Trigonal Mg4Zn2In from first principles

This crystal was built from Mg4Au2In (R-3m) by replacing Au by Zn.

How was it computed?
r2SCAN: meta-GGA DFT (our DFT code), gave the structure
PBEsol: plane-wave DFT (our DFT code), relaxed for itself
PET-MAD-S 1.6: machine-learned potential, relaxed for itself
BEEF-vdW: plane-wave DFT (VASP), relaxed for itself

Computing times, on virtual CPUs of a shared AMD EPYC server
Method | k-points | One run
r2SCAN (our DFT code) | 10×10×10 | 84 s on 1 CPU
r2SCAN (GPAW) | 10×10×10 | not given
PBEsol (our DFT code) | 10×10×10 | 45 s on 1 CPU
BEEF-vdW (VASP) | 10×10×10 | not given
r2SCAN+SOC (our DFT code) | 10×10×10 | 1.8 min on 2 CPUs
HSE06 (our DFT code) | 8×8×8 | 53 s on 8 CPUs
HSEsol (our DFT code) | 8×8×8 | 51 s on 8 CPUs
PET-MAD-S 1.6 | n/a | under 1 s on 1 CPU
One run is the wall time to compute the 7-atom cell from scratch, at fixed geometry with those k-points, plus any analysis of its bands, orbitals and charges, which differs between methods.

BEEF-vdW is a GGA with nonlocal correlation for dispersion forces, fitted with surface chemistry in mind. The density of states is a broadened average over interpolated bands, and can be 20% or more from the value at the Fermi level itself. A review of the runs doubts the density of states from HSE06 (our DFT code) and HSEsol (our DFT code), as the k-mesh, or the interpolation on it, may be too coarse.

Where are the atoms?
The crystal is trigonal (R-3m). Its primitive cell in extended XYZ format, in Å:
7
Lattice="-2.3442 4.0602 0 2.3442 4.0602 0 -2.3442 -1.3534 -7.6178" pbc="T T T"
Mg 0 2.707 -4.62
Mg -2.344 4.06 -2.997
Mg -2.344 1.353 -6.366
Mg 0 5.414 -1.252
In 0 0 0
Zn 0 2.707 -1.884
Zn -2.344 4.06 -5.734

What does the calculation predict?
Formation energy (eV/atom): r2SCAN gives −0.014, PBEsol gives −0.007, PET-MAD-S 1.6 gives −0.038, BEEF-vdW gives 0.000
Volume per atom (Å³): r2SCAN gives 20.72, PBEsol gives 20.50, PET-MAD-S 1.6 gives 20.57, BEEF-vdW gives 21.79
Bulk modulus (GPa): PET-MAD-S 1.6 gives 44
Density of states at E_F (states/eV per atom): r2SCAN gives 0.36, PBEsol gives 0.38, BEEF-vdW gives 0.40
Highest phonon at Γ (cm⁻¹): PBEsol gives 245, PET-MAD-S 1.6 gives 250

It has no band gap in r2SCAN. It has none in HSE06 or HSEsol either.

What is known of its stability?
At 0 K, PBEsol finds an imaginary vibration in a supercell of 448 atoms, which may only come from too few k-points.